Relaxed structures: CuZr

In CuZr, every Zr atom was replaced by Ti, Zn, Nb or Hf. Each began in the structure of CuZr, and the atoms and the lattice relaxed within its symmetry.

CuTi (Pm-3m), spin-polarized, unstable to distortion according to a learned potential, relaxed in PBEsol (VASP):
{"group": "Pm-3m", "cell": {"a": 3.041}, "sites": [["Cu", "1a", 0, 0, 0], ["Ti", "1b", 0.5, 0.5, 0.5]]}

CuTi (Pm-3m), spin-polarized, unstable to distortion according to a learned potential, relaxed in r2SCAN (VASP):
{"group": "Pm-3m", "cell": {"a": 3.066}, "sites": [["Cu", "1a", 0, 0, 0], ["Ti", "1b", 0.5, 0.5, 0.5]]}

CuNb (Pm-3m), unstable to distortion according to a learned potential, relaxed in r2SCAN (VASP):
{"group": "Pm-3m", "cell": {"a": 3.109}, "sites": [["Cu", "1a", 0, 0, 0], ["Nb", "1b", 0.5, 0.5, 0.5]]}

CuHf (Pm-3m), relaxed in r2SCAN (VASP):
{"group": "Pm-3m", "cell": {"a": 3.213}, "sites": [["Cu", "1a", 0, 0, 0], ["Hf", "1b", 0.5, 0.5, 0.5]]}

CuNb (Pm-3m), held on the lattice of CuZr, relaxed in PBEsol (VASP):
{"group": "Pm-3m", "cell": {"a": 3.227}, "sites": [["Cu", "1a", 0, 0, 0], ["Nb", "1b", 0.5, 0.5, 0.5]]}

CuNb (Pm-3m), held on the lattice of CuZr, relaxed in r2SCAN (VASP):
{"group": "Pm-3m", "cell": {"a": 3.255}, "sites": [["Cu", "1a", 0, 0, 0], ["Nb", "1b", 0.5, 0.5, 0.5]]}
